Relaxed structures: Cu2FeSnS4

In Cu2FeSnS4, one Cu atom in 8 was replaced by Ni, Pd or Ag. All runs used one cell of 32 atoms, in which the atoms and the lattice relaxed.

Cu2FeSnS4 (Fmm2), spin-polarized, relaxed in r2SCAN+rVV10:
{"group": "Fmm2", "cell": {"a": 7.667, "b": 7.668, "c": 10.571}, "sites": [["Cu", "8b", 0.25, 0.25, 0.2502], ["Fe", "4a", 0, 0, 0.9996], ["S", "8c", 0, 0.2378, 0.1323], ["S", "8d", 0.2384, 0, 0.8675], ["Sn", "4a", 0, 0, 0.5003]]}

Pd substituting for Cu in Cu2FeSnS4 (Fmm2), 1 in 8, spin-polarized, relaxed in PBEsol:
32
Lattice="-7.6059 -0.0185 -0.0002 -0.0185 -7.616 -0.0001 0.0003 0.0001 10.5254" pbc="T T T"
Fe -3.789 -3.81 0.028
Fe -0.024 -0.007 0.028
S -7.609 -5.87 1.395
S -3.827 -5.582 1.395
S -3.811 -2.06 1.423
S -7.606 -1.775 1.423
Cu -5.718 -5.726 2.637
Cu -1.915 -5.717 2.603
Cu -1.906 -1.909 2.625
Cu -5.709 -1.918 2.653
S -2.099 -7.618 3.834
S -1.732 -3.815 3.834
S -5.572 -7.625 3.872
S -5.864 -3.827 3.871
Sn -0.042 -7.592 5.253
Sn -3.789 -3.841 5.253
Fe -0.013 -3.8 5.261
Fe -3.799 -0.017 5.261
S -3.736 -5.908 6.63
S -0.094 -5.525 6.629
S -0.011 -2.041 6.652
S -3.801 -1.776 6.652
Pd -5.718 -5.726 7.873
Cu -1.915 -5.717 7.94
Cu -5.709 -1.918 7.865
Cu -1.906 -1.908 7.888
S -2.05 -3.799 9.138
S -1.762 -0.018 9.138
S -5.482 -3.757 9.156
S -5.936 -0.078 9.156
Sn -7.573 -3.813 10.517
Sn -3.845 -0.022 10.517

Ag substituting for Cu in Cu2FeSnS4 (Fmm2), 1 in 8, spin-polarized, relaxed in PBEsol:
32
Lattice="-7.6406 -0.0001 0 -0.0001 -7.6445 0 0 0 10.5774" pbc="T T T"
Sn -7.625 -3.799 0.023
Sn -3.836 -0.024 0.023
Fe -3.778 -3.812 0.051
Fe -0.042 -0.011 0.051
S -7.635 -5.87 1.407
S -3.826 -5.597 1.407
S -3.819 -2.058 1.448
S -0.001 -1.765 1.448
Cu -5.731 -5.733 2.638
Cu -1.91 -5.733 2.617
Cu -1.91 -1.911 2.639
Cu -5.73 -1.911 2.666
S -1.757 -3.82 3.843
S -2.064 -0.002 3.843
S -5.583 -7.637 3.882
S -5.878 -3.83 3.882
Sn -0.021 -7.633 5.258
Sn -3.8 -3.834 5.258
Fe -0.013 -3.784 5.254
Fe -3.808 -0.038 5.254
S -3.676 -5.911 6.597
S -0.144 -5.556 6.597
S -0.014 -2.04 6.677
S -3.806 -1.782 6.677
Ag -5.731 -5.733 7.927
Cu -5.73 -1.911 7.861
Cu -1.91 -1.911 7.928
Cu -1.91 -5.733 8.004
S -2.044 -3.807 9.192
S -1.777 -0.016 9.192
S -5.538 -3.681 9.271
S -5.923 -0.142 9.271

Ag substituting for Cu in Cu2FeSnS4 (Fmm2), 1 in 8, spin-polarized, relaxed in r2SCAN+rVV10:
32
Lattice="-7.7029 0.0003 0 0.0004 -7.7031 0.0001 0 -0.0001 10.6629" pbc="T T T"
Sn -7.695 -3.824 0.027
Fe -3.816 -3.845 0.05
Sn -3.859 -0.028 0.027
Fe -0.035 -0.007 0.05
S -7.698 -5.851 1.411
S -3.856 -5.703 1.411
S -3.848 -2.017 1.453
S -0.004 -1.834 1.453
Cu -1.925 -5.777 2.644
Cu -5.777 -5.777 2.663
Cu -5.777 -1.926 2.685
Cu -1.926 -1.926 2.663
S -5.699 -7.698 3.921
S -5.855 -3.857 3.921
S -1.829 -3.847 3.879
S -2.022 -0.005 3.879
Sn -0.027 -7.696 5.3
Sn -3.824 -3.859 5.3
Fe -0.007 -3.817 5.29
Fe -3.844 -0.034 5.29
S -3.705 -5.893 6.637
S -0.146 -5.661 6.637
S -0.013 -2 6.721
S -3.838 -1.852 6.721
Cu -5.777 -1.926 7.922
Ag -5.777 -5.777 7.995
Cu -1.926 -1.926 7.994
Cu -1.926 -5.777 8.072
S -2.003 -3.838 9.274
S -1.848 -0.014 9.274
S -5.656 -3.706 9.359
S -5.898 -0.145 9.359
